Relaxed structures: W3MoO12

The amount of F in W3MoO12 was varied, by putting it in place of one O atom (site 4 of 6) in cells of 32 and 16 atoms. In each cell the atoms and the lattice relaxed.

F substituting for O (site 4 of 6) in W3MoO12 (P4), 4.17% F, relaxed in PBEsol (Quantum ESPRESSO):
{"group": "I4", "cell": {"a": 7.532, "c": 15.543}, "sites": [["F", "2a", 0, 0, 0.2516], ["Mo", "2a", 0, 0, 0.1213], ["Mo", "2a", 0, 0, 0.6384], ["O", "2a", 0, 0, 0.0026], ["O", "2a", 0, 0, 0.5034], ["O", "2a", 0, 0, 0.7536], ["O", "4b", 0, 0.5, 0.2478], ["O", "4b", 0, 0.5, 0.4987], ["O", "8c", 0.0177, 0.7511, 0.6266], ["O", "8c", 0.0181, 0.7521, 0.1258], ["O", "8c", 0.0225, 0.2495, 0.3747], ["O", "8c", 0.0231, 0.2495, 0.8757], ["W", "2a", 0, 0, 0.3901], ["W", "2a", 0, 0, 0.8809], ["W", "4b", 0, 0.5, 0.1139], ["W", "4b", 0, 0.5, 0.363]]}

F substituting for O (site 4 of 6) in W3MoO12 (P4), 8.33% F, relaxed in PBEsol (Quantum ESPRESSO) (doubtful):
16
Lattice="5.3558 0 0 0 5.3558 0 0 0 7.7311" pbc="T T T"
O 2.678 2.678 0.033
W 0 0 1.835
O 4.001 1.349 1.948
O 1.349 1.355 1.948
Mo 2.678 2.678 1.897
O 1.355 4.007 1.948
O 4.007 4.001 1.948
O 0 0 3.848
F 2.678 2.678 3.906
W 0 0 5.684
O 3.962 1.299 5.797
O 1.299 1.393 5.797
O 4.056 3.962 5.797
O 1.393 4.056 5.797
W 2.678 2.678 5.942
O 0 0 7.726
